Relaxed structures: HfZrMoZn

One point defect at a time was put into HfZrMoZn: Zn vacancy; Zr-on-Zn antisite. The perfect cell has 32 atoms. Its lattice was held, and the atoms relaxed.

HfZrMoZn (P4mm), relaxed in r2SCAN:
{"group": "P4mm", "cell": {"a": 3.389, "c": 6.408}, "sites": [["Hf", "1a", 0, 0, 0.0017], ["Mo", "1b", 0.5, 0.5, 0.7635], ["Zn", "1b", 0.5, 0.5, 0.2557], ["Zr", "1a", 0, 0, 0.5203]]}

HfZrMoZn (P4mm), relaxed in PBEsol:
{"group": "P4mm", "cell": {"a": 3.361, "c": 6.32}, "sites": [["Hf", "1a", 0, 0, 0.0026], ["Mo", "1b", 0.5, 0.5, 0.7628], ["Zn", "1b", 0.5, 0.5, 0.2568], ["Zr", "1a", 0, 0, 0.519]]}

A neutral Zn vacancy in HfZrMoZn (P4mm), 32-atom cell, relaxed in r2SCAN:
{"group": "I4mm", "cell": {"a": 9.586, "c": 12.816}, "sites": [["Hf", "8d", 0, 0.2459, 0.501], ["Hf", "8d", 0, 0.2514, 0.0009], ["Mo", "2a", 0, 0, 0.3768], ["Mo", "2a", 0, 0, 0.8864], ["Mo", "4b", 0, 0.5, 0.3817], ["Mo", "8c", 0.2499, 0.2499, 0.8818], ["Zn", "2a", 0, 0, 0.1285], ["Zn", "4b", 0, 0.5, 0.128], ["Zn", "8c", 0.2481, 0.2481, 0.1279], ["Zr", "8d", 0, 0.2449, 0.7595], ["Zr", "8d", 0, 0.2515, 0.2601]]}

A neutral Zn vacancy in HfZrMoZn (P4mm), 32-atom cell, relaxed in PBEsol:
{"group": "I4mm", "cell": {"a": 9.507, "c": 12.64}, "sites": [["Hf", "8d", 0, 0.2452, 0.5018], ["Hf", "8d", 0, 0.2517, 0.0013], ["Mo", "2a", 0, 0, 0.3765], ["Mo", "2a", 0, 0, 0.8863], ["Mo", "4b", 0, 0.5, 0.3813], ["Mo", "8c", 0.2499, 0.2499, 0.8815], ["Zn", "2a", 0, 0, 0.129], ["Zn", "4b", 0, 0.5, 0.1287], ["Zn", "8c", 0.2483, 0.2483, 0.1285], ["Zr", "8d", 0, 0.2442, 0.7585], ["Zr", "8d", 0, 0.2518, 0.2596]]}

A neutral Zr-on-Zn antisite in HfZrMoZn (P4mm), 32-atom cell, relaxed in r2SCAN:
{"group": "I4mm", "cell": {"a": 9.586, "c": 12.816}, "sites": [["Hf", "8d", 0, 0.2487, 0.0017], ["Hf", "8d", 0, 0.2588, 0.4994], ["Mo", "2a", 0, 0, 0.3974], ["Mo", "2a", 0, 0, 0.8726], ["Mo", "4b", 0, 0.5, 0.3798], ["Mo", "8c", 0.25, 0.25, 0.3813], ["Zn", "2a", 0, 0, 0.1256], ["Zn", "4b", 0, 0.5, 0.1289], ["Zn", "8c", 0.2464, 0.2464, 0.6281], ["Zr", "2a", 0, 0, 0.6287], ["Zr", "8d", 0, 0.2478, 0.2588], ["Zr", "8d", 0, 0.2568, 0.7615]]}

A neutral Zr-on-Zn antisite in HfZrMoZn (P4mm), 32-atom cell, relaxed in PBEsol:
{"group": "I4mm", "cell": {"a": 9.507, "c": 12.64}, "sites": [["Hf", "8d", 0, 0.2487, 0.0025], ["Hf", "8d", 0, 0.2581, 0.4995], ["Mo", "2a", 0, 0, 0.3948], ["Mo", "2a", 0, 0, 0.8745], ["Mo", "4b", 0, 0.5, 0.3796], ["Mo", "8c", 0.25, 0.25, 0.381], ["Zn", "2a", 0, 0, 0.1266], ["Zn", "4b", 0, 0.5, 0.1292], ["Zn", "8c", 0.2462, 0.2462, 0.6285], ["Zr", "2a", 0, 0, 0.6297], ["Zr", "8d", 0, 0.248, 0.2578], ["Zr", "8d", 0, 0.2563, 0.7611]]}
